Relaxed structures: PtAuCu2Zn4

In PtAuCu2Zn4, every Cu atom was replaced by Ni, Pd or Ag. Each began in the structure of PtAuCu2Zn4, and the atoms and the lattice relaxed within its symmetry.

PtAuCu2Zn4 (Pmmm), relaxed in PBEsol (GPAW) (doubtful):
{"group": "Pmmm", "cell": {"a": 3.52, "b": 5.543, "c": 5.575}, "sites": [["Au", "1g", 0, 0.5, 0.5], ["Cu", "1a", 0, 0, 0], ["Cu", "1c", 0, 0, 0.5], ["Pt", "1e", 0, 0.5, 0], ["Zn", "4v", 0.5, 0.2346, 0.2435]]}

PtAuAg2Zn4 (Pmmm), held on the lattice of PtAuCu2Zn4, relaxed in PBEsol (GPAW) (doubtful):
{"group": "Pmmm", "cell": {"a": 3.521, "b": 5.543, "c": 5.574}, "sites": [["Ag", "1a", 0, 0, 0], ["Ag", "1c", 0, 0, 0.5], ["Au", "1g", 0, 0.5, 0.5], ["Pt", "1e", 0, 0.5, 0], ["Zn", "4v", 0.5, 0.2522, 0.2446]]}
